Relaxed structures: Ga3Al3N5P

One point defect at a time was put into Ga3Al3N5P: N vacancy (site 4 of 5); Al interstitial. The perfect cell has 36 atoms. Its lattice was held, and the atoms relaxed.

Ga3Al3N5P (Cm), relaxed in r2SCAN+SOC:
{"group": "Cm", "cell": {"a": 12.132, "b": 3.257, "c": 7.712, "beta": 105.22}, "sites": [["Al", "2a", 0.0423, 0.5, 0.1365], ["Al", "2a", 0.3026, 0, 0.0715], ["Al", "2a", 0.4397, 0.5, 0.3936], ["Ga", "2a", 0.1035, 0.5, 0.6896], ["Ga", "2a", 0.2218, 0, 0.4351], ["Ga", "2a", 0.3911, 0.5, 0.7795], ["N", "2a", 0.007, 0, 0.6381], ["N", "2a", 0.0595, 0, 0.2738], ["N", "2a", 0.2384, 0.5, 0.5853], ["N", "2a", 0.356, 0, 0.3243], ["N", "2a", 0.4098, 0, 0.9354], ["P", "2a", 0.1783, 0.5, 0.9872]]}

A neutral N vacancy (site 4 of 5) in Ga3Al3N5P (Cm), 36-atom cell, relaxed in r2SCAN:
35
Lattice="2.0394 0 -7.436 -6.0666 4.8868 -0.0112 6.0666 4.8868 0.0112" pbc="T T T"
Al -0.507 4.879 -6.923
Al 5.559 6.524 -6.912
Al 5.677 3.258 -6.734
Al 2.277 1.651 -6.439
Al 2.277 4.865 -6.439
Al 2.239 8.145 -6.402
N 2.119 3.258 -5.427
N -3.824 4.917 -5.417
N 2.243 6.485 -5.406
N -0.386 1.632 -5.035
N -0.386 4.884 -5.035
Al 0.477 3.258 -4.509
Al 6.628 4.954 -4.537
Al 0.561 6.449 -4.548
Ga 3.805 3.258 -4.243
Ga -2.219 4.908 -4.198
Ga 3.848 6.494 -4.187
N -2.33 3.258 -3.101
N 3.714 4.887 -3.058
N -2.353 6.516 -3.069
N 0.811 3.258 -2.687
N -5.255 4.879 -2.731
N 0.811 6.524 -2.719
Ga 1.886 1.643 -2.273
Ga 1.886 4.873 -2.273
Ga 1.89 8.145 -2.319
Ga -0.892 6.531 -1.655
Ga -0.888 3.258 -1.647
Ga 5.174 4.871 -1.644
N -0.963 1.622 -0.496
N -0.963 4.894 -0.496
N -0.948 8.145 -0.512
P -3.904 3.258 -0.11
P 2.229 4.831 -0.034
P -3.838 6.571 -0.045

A neutral N vacancy (site 4 of 5) in Ga3Al3N5P (Cm), 36-atom cell, relaxed in PBEsol:
35
Lattice="2.042 0 -7.4454 -6.0653 4.8845 -0.0087 6.0653 4.8845 0.0087" pbc="T T T"
Al -0.501 4.88 -6.933
Al 5.564 6.518 -6.924
Al 5.686 3.256 -6.721
Al 2.278 1.647 -6.443
Al 2.278 4.865 -6.443
Al 2.256 8.141 -6.414
N 2.123 3.256 -5.428
N -3.822 4.909 -5.418
N 2.243 6.488 -5.409
N -0.392 1.63 -5.041
N -0.392 4.883 -5.041
Al 0.55 6.456 -4.553
Al 0.473 3.256 -4.514
Al 6.615 4.941 -4.545
Ga 3.808 3.256 -4.252
Ga -2.217 4.907 -4.204
Ga 3.848 6.491 -4.196
N -2.325 3.256 -3.104
N 3.718 4.882 -3.063
N -2.347 6.516 -3.072
N 0.81 3.256 -2.688
N -5.254 4.876 -2.727
N 0.811 6.521 -2.718
Ga 1.886 1.643 -2.283
Ga 1.886 4.87 -2.283
Ga 1.894 8.141 -2.334
Ga -0.892 6.53 -1.652
Ga -0.887 3.256 -1.646
Ga 5.174 4.867 -1.643
N -0.958 1.62 -0.503
N -0.958 4.893 -0.503
N -0.946 8.141 -0.508
P -3.901 3.256 -0.122
P 2.227 4.822 -0.039
P -3.839 6.576 -0.047

A neutral N vacancy (site 4 of 5) in Ga3Al3N5P (Cm), 36-atom cell, relaxed in r2SCAN+SOC:
35
Lattice="2.0388 0 -7.4373 -6.0658 4.886 -0.0114 6.0658 4.886 0.0114" pbc="T T T"
Al -0.508 4.878 -6.924
Al 5.558 6.523 -6.913
Al 5.676 3.257 -6.733
Al 2.277 1.651 -6.441
Al 2.277 4.864 -6.441
Al 2.238 8.143 -6.403
N 2.118 3.257 -5.429
N -3.823 4.917 -5.418
N 2.243 6.484 -5.407
N -0.387 1.631 -5.037
N -0.387 4.883 -5.037
Al 0.477 3.257 -4.51
Al 6.627 4.953 -4.537
Al 0.562 6.447 -4.549
Ga 3.802 3.257 -4.246
Ga -2.219 4.908 -4.199
Ga 3.847 6.493 -4.188
N -2.33 3.257 -3.102
N 3.714 4.885 -3.058
N -2.352 6.516 -3.07
N 0.811 3.257 -2.688
N -5.255 4.878 -2.731
N 0.811 6.523 -2.72
Ga 1.886 1.643 -2.273
Ga 1.886 4.872 -2.273
Ga 1.89 8.143 -2.319
Ga -0.892 6.531 -1.655
Ga -0.888 3.257 -1.647
Ga 5.173 4.87 -1.643
N -0.964 1.622 -0.496
N -0.964 4.893 -0.496
N -0.948 8.143 -0.512
P -3.904 3.257 -0.111
P 2.229 4.83 -0.034
P -3.837 6.571 -0.046

A neutral Al interstitial in Ga3Al3N5P (Cm), 36-atom cell, relaxed in r2SCAN:
37
Lattice="2.0394 0 -7.436 -6.0666 4.8868 -0.0112 6.0666 4.8868 0.0112" pbc="T T T"
Al 5.492 6.56 -6.907
Al -0.658 4.846 -6.755
Al 5.408 3.387 -6.744
Al 2.18 1.673 -6.365
Al 2.137 4.882 -6.415
Al 2.137 8.238 -6.415
N 2.19 6.56 -5.547
N -3.896 4.941 -5.359
N 2.171 3.292 -5.348
N -0.412 1.673 -5.053
N -0.384 4.957 -4.942
N -0.384 8.163 -4.942
Al 0.447 3.282 -4.481
Al 6.514 4.951 -4.47
Al 0.583 6.56 -4.537
Ga 3.848 3.232 -4.154
Ga -2.219 5 -4.165
Ga 3.737 6.56 -4.198
N -2.188 3.355 -3.129
N 3.878 4.878 -3.118
N -2.453 6.56 -2.987
N 1.516 6.56 -2.984
N 0.795 3.306 -2.666
N -5.272 4.927 -2.677
Ga 2.103 4.754 -2.43
Ga 2.103 8.366 -2.43
Ga 1.758 1.673 -2.294
Ga -0.894 3.317 -1.607
Ga 5.173 4.915 -1.596
Al -1.617 6.56 -1.254
Ga 0.663 6.56 -1.287
N -1.015 1.673 -0.468
N -1.21 4.79 -0.351
N -1.21 8.33 -0.351
P -4.027 3.302 -0.156
P 2.039 4.93 -0.145
P -3.912 6.56 -0.05

A neutral Al interstitial in Ga3Al3N5P (Cm), 36-atom cell, relaxed in PBEsol:
37
Lattice="2.042 0 -7.4454 -6.0653 4.8845 -0.0087 6.0653 4.8845 0.0087" pbc="T T T"
Al 5.495 6.557 -6.925
Al -0.652 4.84 -6.755
Al 5.413 3.389 -6.747
Al 2.179 1.672 -6.371
Al 2.138 4.877 -6.421
Al 2.138 8.236 -6.421
N 2.201 6.557 -5.55
N -3.89 4.938 -5.357
N 2.176 3.291 -5.349
N -0.416 1.672 -5.061
N -0.382 4.955 -4.94
N -0.382 8.158 -4.94
Al 0.446 3.28 -4.486
Al 6.511 4.949 -4.477
Al 0.583 6.557 -4.542
Ga 3.848 3.229 -4.165
Ga -2.218 5 -4.173
Ga 3.746 6.557 -4.213
N -2.18 3.35 -3.136
N 3.885 4.879 -3.127
N -2.448 6.557 -2.991
N 1.505 6.557 -2.978
N 0.798 3.306 -2.665
N -5.267 4.923 -2.674
Ga 2.106 4.756 -2.44
Ga 2.106 8.358 -2.44
Ga 1.761 1.672 -2.302
Ga -0.89 3.315 -1.611
Ga 5.175 4.914 -1.602
Ga 0.656 6.557 -1.263
Al -1.638 6.557 -1.246
N -1.008 1.672 -0.478
N -1.208 4.79 -0.363
N -1.208 8.324 -0.363
P -4.03 3.307 -0.163
P 2.035 4.922 -0.154
P -3.914 6.557 -0.049

A neutral Al interstitial in Ga3Al3N5P (Cm), 36-atom cell, relaxed in r2SCAN+SOC:
37
Lattice="2.0388 0 -7.4373 -6.0658 4.886 -0.0114 6.0658 4.886 0.0114" pbc="T T T"
Al 5.491 6.559 -6.908
Al -0.659 4.845 -6.757
Al 5.407 3.386 -6.745
Al 2.179 1.673 -6.365
Al 2.136 4.881 -6.415
Al 2.136 8.236 -6.415
N 2.189 6.559 -5.547
N -3.895 4.94 -5.359
N 2.17 3.292 -5.348
N -0.41 1.673 -5.056
N -0.385 4.955 -4.944
N -0.385 8.163 -4.944
Al 0.447 3.281 -4.482
Al 6.513 4.95 -4.47
Al 0.581 6.559 -4.539
Ga 3.847 3.232 -4.154
Ga -2.219 4.999 -4.166
Ga 3.738 6.559 -4.2
N -2.188 3.353 -3.13
N 3.878 4.878 -3.118
N -2.45 6.559 -2.987
N 1.511 6.559 -2.983
N 0.795 3.305 -2.666
N -5.271 4.926 -2.678
Ga 2.102 4.753 -2.432
Ga 2.102 8.364 -2.432
Ga 1.759 1.673 -2.295
Ga -0.894 3.316 -1.607
Ga 5.172 4.915 -1.596
Al -1.616 6.559 -1.253
Ga 0.664 6.559 -1.285
N -1.015 1.673 -0.468
N -1.209 4.789 -0.351
N -1.209 8.328 -0.351
P -4.027 3.302 -0.157
P 2.039 4.93 -0.145
P -3.912 6.559 -0.051
